Relaxed structures: CaMgAuIn

The outermost plane of In on both faces of a (110) film of CaMgAuIn was replaced by Al, Zn or Cd. The film has 24 atoms in its cell. They relaxed, at the in-plane lattice that an earlier step gave it.

A (110) film of CaMgAuIn, about 12 Å thick (on the ordered crystal's own axes), relaxed in PBEsol:
24
Lattice="7.9241 -0.002 0 -0.1326 5.6952 0 0 0 24.2149" pbc="T T F"
In 4.309 0.462 6.572
Mg 7.366 0.655 6.665
Au 1.868 1.481 7.227
Ca 5.7 3.303 7.822
Ca 1.834 4.36 8.213
Au 5.912 0.368 8.964
Mg 0.357 1.57 9.502
In 3.444 1.673 9.544
In 4.219 4.389 10.632
Mg 7.312 4.451 10.691
Au 1.748 5.674 11.179
Ca 5.79 1.536 11.853
Ca 1.871 2.783 12.362
Au 5.78 4.341 13.036
Mg 0.216 5.564 13.524
In 3.309 5.626 13.583
In 4.217 2.646 14.671
Mg 7.304 2.749 14.713
Au 1.749 3.952 15.251
Ca 5.694 5.655 16.002
Ca 1.961 1.016 16.393
Au 5.793 2.838 16.988
Mg 0.295 3.665 17.55
In 3.351 3.857 17.642

A (110) film of CaMgAuIn, about 12 Å thick (on the ordered crystal's own axes), with Al for the outermost In, relaxed in PBEsol:
24
Lattice="7.9241 -0.002 0 -0.1326 5.6952 0 0 0 24.0705" pbc="T T F"
Mg 7.391 0.69 6.6
Al 4.302 0.53 6.827
Au 1.96 1.412 7.14
Ca 5.673 3.324 7.74
Ca 1.829 4.314 8.119
Au 5.898 0.37 8.846
Mg 0.366 1.554 9.413
In 3.432 1.693 9.522
In 4.217 4.402 10.569
Mg 7.308 4.451 10.608
Au 1.735 5.669 11.111
Ca 5.811 1.533 11.776
Ca 1.85 2.786 12.295
Au 5.794 4.346 12.959
Mg 0.22 5.564 13.463
In 3.311 5.612 13.501
In 4.229 2.626 14.548
Mg 7.295 2.765 14.658
Au 1.762 3.949 15.225
Ca 5.832 0.005 15.952
Ca 1.988 0.995 16.331
Au 5.701 2.907 16.931
Al 3.359 3.79 17.244
Mg 0.27 3.629 17.471

A (110) film of CaMgAuIn, about 12 Å thick (on the ordered crystal's own axes), with Zn for the outermost In, relaxed in PBEsol:
24
Lattice="7.9241 -0.002 0 -0.1326 5.6952 0 0 0 24.0705" pbc="T T F"
Mg 7.395 0.632 6.61
Zn 4.309 0.484 6.821
Au 1.938 1.434 7.147
Ca 5.664 3.305 7.742
Ca 1.836 4.355 8.142
Au 5.908 0.373 8.862
Mg 0.362 1.579 9.421
In 3.435 1.714 9.503
In 4.216 4.392 10.581
Mg 7.303 4.453 10.613
Au 1.736 5.682 11.097
Ca 5.801 1.529 11.768
Ca 1.86 2.791 12.303
Au 5.792 4.332 12.974
Mg 0.225 5.562 13.458
In 3.312 5.622 13.49
In 4.226 2.605 14.568
Mg 7.299 2.741 14.65
Au 1.752 3.947 15.209
Ca 5.692 5.659 15.928
Ca 1.996 1.014 16.328
Au 5.723 2.885 16.923
Zn 3.351 3.835 17.249
Mg 0.266 3.688 17.461

A (110) film of CaMgAuIn, about 12 Å thick (on the ordered crystal's own axes), with Cd for the outermost In, relaxed in PBEsol:
24
Lattice="7.9241 -0.002 0 -0.1326 5.6952 0 0 0 24.0705" pbc="T T F"
Cd 4.346 0.435 6.486
Mg 7.403 0.582 6.578
Au 1.885 1.481 7.145
Ca 5.714 3.28 7.756
Ca 1.847 4.379 8.16
Au 5.912 0.361 8.872
Mg 0.359 1.577 9.428
In 3.444 1.692 9.467
In 4.216 4.379 10.572
Mg 7.308 4.444 10.62
Au 1.744 5.682 11.097
Ca 5.789 1.53 11.769
Ca 1.872 2.789 12.302
Au 5.784 4.333 12.974
Mg 0.22 5.57 13.45
In 3.312 5.636 13.498
In 4.217 2.627 14.603
Mg 7.302 2.743 14.643
Au 1.749 3.958 15.198
Ca 5.682 5.635 15.91
Ca 1.946 1.04 16.315
Au 5.776 2.839 16.925
Mg 0.258 3.737 17.493
Cd 3.315 3.884 17.584
